Relaxed structures: Cs4Ag2PAs

In Cs4Ag2PAs, a fraction x of the Cs atoms was replaced by Rb. Every composition used one cell of 8 atoms with 4 of these sites, and the atoms and the lattice relaxed.

Cs3RbAg2PAs (Pm), relaxed in PBEsol (GPAW):
{"group": "Pm", "cell": {"a": 6.61, "b": 6.249, "c": 6.801, "beta": 107.19}, "sites": [["Ag", "2c", 0.3454, 0.2564, 0.3405], ["As", "1a", 0.5776, 0, 0.5957], ["Cs", "1a", 0.8205, 0, 0.1691], ["Cs", "1b", 0.5396, 0.5, 0.8724], ["Cs", "1b", 0.8882, 0.5, 0.5335], ["P", "1b", 0.1118, 0.5, 0.1013], ["Rb", "1a", 0.1635, 0, 0.8389]]}

Cs3RbAg2PAs (Pm), relaxed in r2SCAN (VASP):
{"group": "Pm", "cell": {"a": 6.668, "b": 6.372, "c": 6.945, "beta": 107.32}, "sites": [["Ag", "2c", 0.3459, 0.2571, 0.3401], ["As", "1a", 0.5718, 0, 0.5931], ["Cs", "1a", 0.8184, 0, 0.1703], ["Cs", "1b", 0.5406, 0.5, 0.8693], ["Cs", "1b", 0.892, 0.5, 0.5338], ["P", "1b", 0.1169, 0.5, 0.1027], ["Rb", "1a", 0.1604, 0, 0.8425]]}

Cs2Rb2Ag2PAs (Pm), relaxed in PBEsol (GPAW):
{"group": "Pm", "cell": {"a": 6.498, "b": 6.18, "c": 6.8, "beta": 106.67}, "sites": [["Ag", "2c", 0.3451, 0.2546, 0.3426], ["As", "1a", 0.5772, 0, 0.6039], ["Cs", "1a", 0.8125, 0, 0.169], ["Cs", "1b", 0.8921, 0.5, 0.5336], ["P", "1b", 0.1207, 0.5, 0.0942], ["Rb", "1a", 0.1591, 0, 0.8402], ["Rb", "1b", 0.54, 0.5, 0.8656]]}

CsRb3Ag2PAs (Pm), relaxed in PBEsol (GPAW):
{"group": "Pm", "cell": {"a": 6.501, "b": 6.144, "c": 6.661, "beta": 105.9}, "sites": [["Ag", "2c", 0.3467, 0.2543, 0.3438], ["As", "1a", 0.5864, 0, 0.6027], ["Cs", "1a", 0.8171, 0, 0.1649], ["P", "1b", 0.1118, 0.5, 0.1015], ["Rb", "1a", 0.1617, 0, 0.8311], ["Rb", "1b", 0.5381, 0.5, 0.8716], ["Rb", "1b", 0.8835, 0.5, 0.5324]]}

CsRb3Ag2PAs (Pm), relaxed in r2SCAN (VASP):
{"group": "Pm", "cell": {"a": 6.55, "b": 6.236, "c": 6.776, "beta": 105.9}, "sites": [["Ag", "2c", 0.3468, 0.2554, 0.3441], ["As", "1a", 0.5822, 0, 0.6012], ["Cs", "1a", 0.8144, 0, 0.1654], ["P", "1b", 0.1158, 0.5, 0.1017], ["Rb", "1a", 0.1593, 0, 0.8334], ["Rb", "1b", 0.5409, 0.5, 0.8691], ["Rb", "1b", 0.8856, 0.5, 0.5329]]}

Rb4Ag2PAs (Amm2), relaxed in PBEsol (GPAW):
{"group": "Amm2", "cell": {"a": 6.105, "b": 10.334, "c": 7.891}, "sites": [["Ag", "4c", 0.2537, 0, 0.6563], ["As", "2a", 0, 0, 0.4039], ["P", "2b", 0.5, 0, 0.897], ["Rb", "4d", 0, 0.1695, 0.0058], ["Rb", "4e", 0.5, 0.1718, 0.2915]]}

Rb4Ag2PAs (Amm2), relaxed in r2SCAN (VASP):
{"group": "Amm2", "cell": {"a": 6.181, "b": 10.434, "c": 7.991}, "sites": [["Ag", "4c", 0.2541, 0, 0.6562], ["As", "2a", 0, 0, 0.4059], ["P", "2b", 0.5, 0, 0.8953], ["Rb", "4d", 0, 0.1688, 0.0064], ["Rb", "4e", 0.5, 0.1711, 0.2908]]}
